Crystal record: BeZnSnSiAs4 (I-4)

This crystal was built from Be2SnSiAs4 (I-4) by replacing 50% of the Be by Zn in an ordered pattern.

Method
We optimised the atoms and lattice with plane-wave HSE06 in our DFT code, keeping the symmetry. For comparison we relaxed it with r2SCAN (our DFT code), the machine-learned potential PET-MAD-S 1.6+D3(BJ) and r2SCAN-L (VASP).

Computing times, on virtual CPUs of a shared AMD EPYC server
Method | k-points | One run
HSE06 (our DFT code) | 7×7×7 | 60 s on 8 CPUs
r2SCAN (our DFT code) | 7×7×7 | 2 min on 1 CPU
r2SCAN-L (VASP) | 7×7×7 | not given
r2SCAN+D3(BJ) (GPAW) | 7×7×7 | not given
DD-PBE0 (VASP) | 4×4×4 | not given
PET-MAD-S 1.6+D3(BJ) | n/a | under 1 s on 1 CPU
One run is the wall time to compute the 8-atom cell from scratch, at fixed geometry with those k-points, plus any analysis of its bands, orbitals and charges, which differs between methods. One run of DD-PBE0 (VASP) leaves out the run for its permittivity.

r2SCAN-L is an orbital-free form of r2SCAN, which takes the density's Laplacian in place of the kinetic energy density. r2SCAN-L typically makes a semiconductor's gap 0.8 eV too narrow.

Structure
data_BeZnSnSiAs4
_symmetry_space_group_name_H-M 'I-4'
_symmetry_Int_Tables_number 82
_cell_length_a 5.583
_cell_length_b 5.583
_cell_length_c 11.293
_cell_angle_alpha 90
_cell_angle_beta 90
_cell_angle_gamma 90
loop_
_atom_site_label
_atom_site_fract_x
_atom_site_fract_y
_atom_site_fract_z
Zn1 0 0 0
Be1 0.5 0 0.25
Si1 0 0.5 0.25
As1 0.2677 0.2555 0.3619
Sn1 0 0 0.5

Be has 4 As at 2.31 Å; Zn has 4 As at 2.44 Å; Si has 4 As at 2.39 Å.

Properties
Property | HSE06 | r2SCAN | PET-MAD-S 1.6+D3(BJ) | r2SCAN-L
Band gap (eV) | 1.31 | 0.93 | n/a | 0.89
Formation energy (eV/atom) | −0.248 | −0.247 | −0.246 | −0.215
Volume per atom (Å³) | 22.00 | 21.96 | 21.58 | 22.08
Bulk modulus (GPa) | n/a | n/a | 69 | n/a
Harmonic-mean electron mass (m_e) | n/a | 0.287 | n/a | 0.304
Harmonic-mean hole mass (m_e) | n/a | 0.17 | n/a | 0.17

In HSE06 the gap is indirect. LDA in the program GPAW disagrees on the band gap, giving 0.52 eV. PBEsol in our DFT code disagrees on the band gap, giving 0.54 eV.

Stability
At 0 K, HSE06 finds no imaginary vibration at the zone centre. Its HSE06 energy of mixing from Be2SnSiAs4 and Zn2SnSiAs4 in the I-4 structure is +22 meV/atom.